Dy11Ni4In9 (Cmmm)

The starting structure is Materials Project mp-1191751.

VASP relaxed the atoms and the lattice in PBE, with PBE PAW potentials (Ni_pv, In_d, Dy_3), a 520 eV cutoff, Gaussian smearing of 0.1 eV and 2×2×7 k-points along the computed cell's own vectors. The spins are collinear and spin–orbit coupling is left out, so no moment has an orbital part. An atom's moment is the part within a sphere round it, so the atoms' moments needn't add up to the cell's.

Computing times, on virtual CPUs of a shared server
Method | k-points | Work | Runs | Total CPU time
PBE (VASP) | 2×2×7 | 1 cell of 24 atoms, relaxed | 5 | 7.3 h
A total includes any relaxation, mostly from another method's geometry, and further runs for band edges, spin states, other properties or references, whose cells and meshes can differ.

The 4f electrons of Dy are frozen in the core, as in Dy³⁺, so no computed moment includes theirs. By Hund's rules the free ion has 10 μB, from spin and orbit together, and a crystal's field can lower that. The PBE formation energy is against the pure elements, each relaxed by the same method, and has no fitted corrections. In a test on known compounds, such values lay typically 0.05 eV per atom from measured enthalpies, and over 0.18 in one case of ten. It doesn't show whether the crystal is stable against other compounds.

The crystal is orthorhombic (Cmmm). Its 24-atom cell in extended XYZ format, in Å:
24
Lattice="7.2268 -10.8469 0 7.2268 10.8469 0 0 0 3.6349" pbc="T T T"
Ni 5.045 -2.184 1.817
Ni 9.409 2.184 1.817
Ni 5.045 2.184 1.817
Ni 9.409 -2.184 1.817
In 8.746 5.151 1.817
In 5.708 -5.151 1.817
In 8.746 -5.151 1.817
In 5.708 5.151 1.817
In 2.14 -1.545 1.817
In 12.313 1.545 1.817
In 2.14 1.545 1.817
In 12.313 -1.545 1.817
In 7.227 0 1.817
Dy 3.601 -3.649 0
Dy 10.852 3.649 0
Dy 3.601 3.649 0
Dy 10.852 -3.649 0
Dy 7.227 7.374 0
Dy 7.227 -7.374 0
Dy 7.227 2.726 0
Dy 7.227 -2.726 0
Dy 4.513 0 0
Dy 9.94 0 0
Dy 0 0 0

Spin moments in μB, without the 4f electrons of Dy, in the same order of atoms:
PBE: 0.00 0.00 0.00 0.00 0.00 0.00 0.00 0.00 0.00 0.00 0.00 0.00 0.00 0.00 0.00 0.00 0.00 0.00 0.00 0.00 0.00 0.00 0.00 0.00

Net spin moment of the 24-atom cell, without the 4f electrons of Dy: PBE gives 0.00 μB
Formation energy: PBE gives −0.537 eV/atom
Volume: PBE gives 23.74 Å³ per atom

In PBE the state given has no atom with a moment of 0.1 μB or more, and no gap or one of under 0.1 eV. Its spins started with sizes of 1.5 μB on Ni. The crystal was first relaxed from a start with parallel spins, and two other patterns of signs were then tried at that geometry. Both ended with much the same moments as the first. An order that wasn't tried may lie lower. The relaxation kept the symmetry of the atoms and their starting spins. Any distortions of under 0.02 Å were then averaged out.